HfNbZnIn (P4mm)

This crystal was built from HfTiZnIn (P4mm) by replacing Ti by Nb.

Method
The geometry is from r2SCAN (our DFT code, 500 eV cutoff) under symmetry constraints. Single-point runs followed with RPA@r2SCAN (VASP). Values from the hybrid HSE06 (our DFT code) and PBEsol (our DFT code) follow a separate relaxation.

Computing times, on virtual CPUs of a shared AMD EPYC server
Method | k-points | One run
r2SCAN (our DFT code) | 14×14×5 | 60 s on 1 CPU
PBEsol (our DFT code) | 14×14×5 | 44 s on 1 CPU
SCAN (VASP) | 14×14×5 | not given
mBEEF (VASP) | 14×14×5 | not given
HSE03 (our DFT code) | 11×11×4 | 2 min on 4 CPUs
HSE06 (our DFT code) | 11×11×4 | 68 s on 4 CPUs
RPA@r2SCAN (VASP) | n/a | not given
PBEsol+DMFT (w2dynamics) | 18×18×6 | not given
One run is the wall time to compute the 4-atom cell from scratch, at fixed geometry with those k-points, plus any analysis of its bands, orbitals and charges, which differs between methods. The RPA's time for a cell covers about twenty starts of its program, on the primitive cell and several k-meshes, which count as one run. DMFT's k-points and times are for primitive cells, which can have fewer atoms, and one run covers its bands and all the iterations of its loop.

The RPA's numerical error is about 5 meV per atom in a crystal with a clear gap and 15 in one without, or at times three times that, so it doesn't resolve smaller differences. The Fermi velocity is from interpolated bands, which at times puts it 10 to 20% too low. HSE06 tends to make a metal's bands too wide and its moments too large, so a GGA is often nearer to measurement. The density of states is a broadened average over interpolated bands, and can be 20% or more from the value at the Fermi level itself.

Structure
The crystal is tetragonal, P4mm (No. 99), with a = 2.967 Å, c = 8.412 Å. Its sites are Nb 1a (0, 0, 0.453); Zn 1b (1/2, 1/2, 0.231); In 1b (1/2, 1/2, 0.719); Hf 1a (0, 0, 0.001).

Properties
Property | r2SCAN | HSE06 | PBEsol | RPA@r2SCAN
Formation energy (eV/atom) | −0.143 | −0.118 | −0.113 | −0.104
Volume per atom (Å³) | 18.52 | 18.61 | 18.07 | n/a
Bulk modulus (GPa) | n/a | 125 | 131 | n/a
Density of states at E_F (states/eV per atom) | 0.52 | 0.38 | 0.60 | n/a
Shear modulus (GPa) | n/a | 62 | 60 | n/a
Debye temperature from elasticity (K) | n/a | 311 | 304 | n/a
Highest phonon at Γ (cm⁻¹) | 222 | 220 | 224 | n/a
Mean Fermi velocity (10⁵ m/s) | 4.2 | 5.3 | 3.9 | n/a

It has no band gap in r2SCAN, and the states at the Fermi level are mainly Hf d and Nb d. It has none in HSE03 or HSE06 either. Dynamical mean-field theory (PBEsol+DMFT in w2dynamics; U = 3 eV and J = 0.48 eV on Nb d) describes the paramagnet at 600 K. Such results depend on U and J. The paramagnet is a Fermi liquid. It has a mass enhancement of 1.1 and no large unscreened d moment.

Stability
At 0 K, r2SCAN finds no imaginary vibration at the zone centre.